Relaxed structures: WMoS2Se2

Biaxial strain was applied to WMoS2Se2 in the (0001) plane. Positive strain is tensile. Indices refer to the conventional cell of the ordered crystal (P-6m2). The atoms and the rest of the lattice relaxed, so that the only stress is the imposed one.

WMoS2Se2 (P-6m2), +1.2% biaxial strain in the (0001) plane, relaxed in PBE+D3(BJ):
{"group": "P-6m2", "cell": {"a": 3.252, "c": 12.367}, "sites": [["Mo", "1e", "2/3", "1/3", 0], ["S", "2h", "1/3", "2/3", 0.1239], ["Se", "2i", "2/3", "1/3", 0.363], ["W", "1d", "1/3", "2/3", 0.5]]}

WMoS2Se2 (P-6m2), +2.4% biaxial strain in the (0001) plane, relaxed in PBE+D3(BJ):
{"group": "P-6m2", "cell": {"a": 3.291, "c": 12.317}, "sites": [["Mo", "1e", "2/3", "1/3", 0], ["S", "2h", "1/3", "2/3", 0.1235], ["Se", "2i", "2/3", "1/3", 0.3636], ["W", "1d", "1/3", "2/3", 0.5]]}

WMoS2Se2 (P-6m2), +3.6% biaxial strain in the (0001) plane, relaxed in PBE+D3(BJ):
{"group": "P-6m2", "cell": {"a": 3.329, "c": 12.258}, "sites": [["Mo", "1e", "2/3", "1/3", 0], ["S", "2h", "1/3", "2/3", 0.1231], ["Se", "2i", "2/3", "1/3", 0.3641], ["W", "1d", "1/3", "2/3", 0.5]]}

WMoS2Se2 (P-6m2), +3.6% biaxial strain in the (0001) plane, other dimensions held, relaxed in PBE+D3(BJ):
{"group": "P-6m2", "cell": {"a": 3.329, "c": 12.419}, "sites": [["Mo", "1e", "2/3", "1/3", 0], ["S", "2h", "1/3", "2/3", 0.1217], ["Se", "2i", "2/3", "1/3", 0.3657], ["W", "1d", "1/3", "2/3", 0.5]]}
